Relaxed structures: C4H12F4O2S2Sn2

In C4H12F4O2S2Sn2, every S atom was replaced by Se or Te. Each began in the structure of C4H12F4O2S2Sn2, and the atoms and the lattice relaxed within its symmetry.

C4H12F4O2S2Sn2 (P-1), relaxed in HSE06+D3 (VASP):
{"group": "P-1", "cell": {"a": 5.722, "b": 7.824, "c": 7.881, "alpha": 71.73, "beta": 72.18, "gamma": 74.95}, "sites": [["C", "2i", 0.2779, 0.5498, 0.794], ["C", "2i", 0.3338, 0.2886, 0.4243], ["F", "2i", 0.0586, 0.1599, 0.9154], ["F", "2i", 0.4569, 0.8557, 0.9614], ["H", "2i", 0.1319, 0.3004, 0.4737], ["H", "2i", 0.1975, 0.659, 0.8646], ["H", "2i", 0.2192, 0.4224, 0.8818], ["H", "2i", 0.2315, 0.5847, 0.6616], ["H", "2i", 0.4137, 0.1709, 0.3657], ["H", "2i", 0.4163, 0.2816, 0.5344], ["O", "2i", 0.2915, 0.6449, 0.3337], ["S", "2i", 0.3935, 0.4865, 0.2426], ["Sn", "2i", 0.1839, 0.954, 0.1626]]}

C4H12F4O2S2Sn2 (P-1), relaxed in rVV10 (our DFT code):
{"group": "P-1", "cell": {"a": 5.697, "b": 7.698, "c": 7.798, "alpha": 72.71, "beta": 71.58, "gamma": 75.21}, "sites": [["C", "2i", 0.2676, 0.5531, 0.7991], ["C", "2i", 0.3353, 0.2806, 0.43], ["F", "2i", 0.0645, 0.1647, 0.9118], ["F", "2i", 0.4653, 0.851, 0.9561], ["H", "2i", 0.1307, 0.2913, 0.4813], ["H", "2i", 0.1873, 0.6602, 0.8784], ["H", "2i", 0.2108, 0.4212, 0.882], ["H", "2i", 0.221, 0.5931, 0.665], ["H", "2i", 0.4179, 0.2789, 0.54], ["H", "2i", 0.4204, 0.1604, 0.3692], ["O", "2i", 0.2918, 0.6471, 0.3421], ["S", "2i", 0.3945, 0.4834, 0.243], ["Sn", "2i", 0.1833, 0.96, 0.166]]}

C4H12F4O2S2Sn2 (P-1), relaxed in r2SCAN+D3(BJ) (our DFT code):
{"group": "P-1", "cell": {"a": 5.572, "b": 7.728, "c": 7.805, "alpha": 72.1, "beta": 72.92, "gamma": 75.03}, "sites": [["C", "2i", 0.2703, 0.5487, 0.7994], ["C", "2i", 0.3424, 0.2805, 0.4238], ["F", "2i", 0.0654, 0.1578, 0.9143], ["F", "2i", 0.4594, 0.8505, 0.967], ["H", "2i", 0.1373, 0.2863, 0.474], ["H", "2i", 0.1875, 0.6599, 0.8695], ["H", "2i", 0.2161, 0.4192, 0.8884], ["H", "2i", 0.2209, 0.5811, 0.6665], ["H", "2i", 0.4274, 0.2797, 0.5332], ["H", "2i", 0.4315, 0.1622, 0.3645], ["O", "2i", 0.2852, 0.643, 0.3358], ["S", "2i", 0.3908, 0.4834, 0.2401], ["Sn", "2i", 0.184, 0.9553, 0.1663]]}

C4H12F4O2S2Sn2 (P-1), relaxed in vdW-DF3-opt1 (Quantum ESPRESSO):
{"group": "P-1", "cell": {"a": 5.606, "b": 7.615, "c": 7.72, "alpha": 72.52, "beta": 72.17, "gamma": 75.04}, "sites": [["C", "2i", 0.2676, 0.5526, 0.7994], ["C", "2i", 0.3367, 0.2809, 0.429], ["F", "2i", 0.0655, 0.1625, 0.9107], ["F", "2i", 0.4644, 0.8493, 0.96], ["H", "2i", 0.129, 0.2906, 0.4811], ["H", "2i", 0.1858, 0.6632, 0.8768], ["H", "2i", 0.21, 0.4194, 0.8853], ["H", "2i", 0.2205, 0.5913, 0.6628], ["H", "2i", 0.4222, 0.2808, 0.5398], ["H", "2i", 0.4241, 0.1582, 0.369], ["O", "2i", 0.2897, 0.6483, 0.3395], ["S", "2i", 0.3926, 0.4843, 0.2405], ["Sn", "2i", 0.1843, 0.9596, 0.1662]]}

C4H12F4O2S2Sn2 (P-1), relaxed in LDA (SIESTA):
{"group": "P-1", "cell": {"a": 5.494, "b": 7.306, "c": 7.44, "alpha": 74.23, "beta": 71.17, "gamma": 74.78}, "sites": [["C", "2i", 0.2625, 0.5497, 0.8055], ["C", "2i", 0.3333, 0.2837, 0.4329], ["F", "2i", 0.0712, 0.1651, 0.9042], ["F", "2i", 0.4707, 0.8424, 0.9592], ["H", "2i", 0.1145, 0.2982, 0.495], ["H", "2i", 0.1763, 0.6563, 0.9049], ["H", "2i", 0.2073, 0.4046, 0.8808], ["H", "2i", 0.2113, 0.6031, 0.6628], ["H", "2i", 0.4205, 0.1535, 0.3639], ["H", "2i", 0.4309, 0.2828, 0.5453], ["O", "2i", 0.2857, 0.6614, 0.3507], ["S", "2i", 0.3923, 0.4878, 0.2409], ["Sn", "2i", 0.1769, 0.9748, 0.1741]]}

C4H12F4O2Se2Sn2 (P-1), relaxed in rVV10 (our DFT code):
{"group": "P-1", "cell": {"a": 5.782, "b": 7.51, "c": 7.87, "alpha": 75.08, "beta": 72.8, "gamma": 75.44}, "sites": [["C", "2i", 0.2501, 0.5585, 0.7918], ["C", "2i", 0.3361, 0.2643, 0.4467], ["F", "2i", 0.0674, 0.1636, 0.9062], ["F", "2i", 0.4565, 0.8358, 0.9612], ["H", "2i", 0.136, 0.2819, 0.5016], ["H", "2i", 0.1568, 0.6613, 0.8787], ["H", "2i", 0.2066, 0.4192, 0.8564], ["H", "2i", 0.2181, 0.6044, 0.6554], ["H", "2i", 0.413, 0.1341, 0.3947], ["H", "2i", 0.4298, 0.277, 0.544], ["O", "2i", 0.2789, 0.6629, 0.3425], ["Se", "2i", 0.3937, 0.4696, 0.235], ["Sn", "2i", 0.1853, 0.9559, 0.1673]]}

C4H12F4O2Se2Sn2 (P-1), relaxed in vdW-DF3-opt1 (Quantum ESPRESSO):
{"group": "P-1", "cell": {"a": 5.683, "b": 7.469, "c": 7.767, "alpha": 74.91, "beta": 73.25, "gamma": 75.1}, "sites": [["C", "2i", 0.2514, 0.5559, 0.7932], ["C", "2i", 0.3389, 0.2668, 0.4423], ["F", "2i", 0.0696, 0.16, 0.9061], ["F", "2i", 0.4558, 0.8342, 0.9652], ["H", "2i", 0.1352, 0.282, 0.4976], ["H", "2i", 0.1561, 0.6631, 0.8774], ["H", "2i", 0.2067, 0.4162, 0.8626], ["H", "2i", 0.219, 0.5987, 0.654], ["H", "2i", 0.4205, 0.1361, 0.3886], ["H", "2i", 0.4339, 0.2797, 0.5421], ["O", "2i", 0.2764, 0.6629, 0.3415], ["Se", "2i", 0.3919, 0.4726, 0.2328], ["Sn", "2i", 0.1853, 0.9548, 0.1682]]}

C4H12F4O2Se2Sn2 (P-1), relaxed in LDA (SIESTA):
{"group": "P-1", "cell": {"a": 5.587, "b": 7.161, "c": 7.497, "alpha": 76.2, "beta": 72.42, "gamma": 75.52}, "sites": [["C", "2i", 0.248, 0.5559, 0.7972], ["C", "2i", 0.3306, 0.2663, 0.4557], ["F", "2i", 0.0713, 0.1643, 0.9024], ["F", "2i", 0.4626, 0.8345, 0.9596], ["H", "2i", 0.1177, 0.289, 0.5215], ["H", "2i", 0.151, 0.6596, 0.9006], ["H", "2i", 0.2064, 0.404, 0.8567], ["H", "2i", 0.2136, 0.6126, 0.6514], ["H", "2i", 0.4057, 0.1261, 0.3974], ["H", "2i", 0.4435, 0.2806, 0.5521], ["O", "2i", 0.2728, 0.6776, 0.3528], ["Se", "2i", 0.3887, 0.4706, 0.2343], ["Sn", "2i", 0.1811, 0.9731, 0.1734]]}

C4H12F4O2Te2Sn2 (P-1), relaxed in rVV10 (our DFT code):
{"group": "P-1", "cell": {"a": 5.882, "b": 7.437, "c": 8.062, "alpha": 76.09, "beta": 75.21, "gamma": 77.37}, "sites": [["C", "2i", 0.2417, 0.5686, 0.7765], ["C", "2i", 0.3173, 0.2501, 0.4698], ["F", "2i", 0.0634, 0.1669, 0.9061], ["F", "2i", 0.4405, 0.8328, 0.963], ["H", "2i", 0.1262, 0.2799, 0.527], ["H", "2i", 0.1444, 0.6671, 0.8621], ["H", "2i", 0.1989, 0.4268, 0.8306], ["H", "2i", 0.2181, 0.6182, 0.6414], ["H", "2i", 0.3659, 0.1119, 0.4333], ["H", "2i", 0.427, 0.2655, 0.5552], ["O", "2i", 0.2762, 0.6746, 0.3367], ["Sn", "2i", 0.1897, 0.9544, 0.1638], ["Te", "2i", 0.3842, 0.4551, 0.2319]]}

C4H12F4O2Te2Sn2 (P-1), relaxed in r2SCAN+D3(BJ) (our DFT code):
{"group": "P-1", "cell": {"a": 5.852, "b": 7.407, "c": 8.063, "alpha": 75.12, "beta": 76.72, "gamma": 77.21}, "sites": [["C", "2i", 0.258, 0.5644, 0.7753], ["C", "2i", 0.3167, 0.2531, 0.4677], ["F", "2i", 0.0668, 0.1587, 0.9035], ["F", "2i", 0.4269, 0.8286, 0.9779], ["H", "2i", 0.1281, 0.2822, 0.524], ["H", "2i", 0.1614, 0.6683, 0.8518], ["H", "2i", 0.2156, 0.4238, 0.8372], ["H", "2i", 0.2306, 0.6072, 0.6406], ["H", "2i", 0.3633, 0.1139, 0.4362], ["H", "2i", 0.4282, 0.2692, 0.5522], ["O", "2i", 0.2678, 0.6708, 0.3325], ["Sn", "2i", 0.1885, 0.9515, 0.1644], ["Te", "2i", 0.3733, 0.4568, 0.2313]]}

C4H12F4O2Te2Sn2 (P-1), relaxed in vdW-DF3-opt1 (Quantum ESPRESSO):
{"group": "P-1", "cell": {"a": 5.819, "b": 7.373, "c": 7.943, "alpha": 76.07, "beta": 75.56, "gamma": 77.08}, "sites": [["C", "2i", 0.2452, 0.566, 0.7785], ["C", "2i", 0.3183, 0.2521, 0.4681], ["F", "2i", 0.0666, 0.1627, 0.9047], ["F", "2i", 0.4375, 0.8298, 0.9668], ["H", "2i", 0.1248, 0.2825, 0.5267], ["H", "2i", 0.1459, 0.6685, 0.8627], ["H", "2i", 0.203, 0.4228, 0.8362], ["H", "2i", 0.2216, 0.613, 0.6404], ["H", "2i", 0.3675, 0.112, 0.4313], ["H", "2i", 0.4312, 0.2683, 0.5541], ["O", "2i", 0.2721, 0.6752, 0.3364], ["Sn", "2i", 0.1889, 0.9532, 0.1649], ["Te", "2i", 0.3811, 0.4564, 0.2291]]}
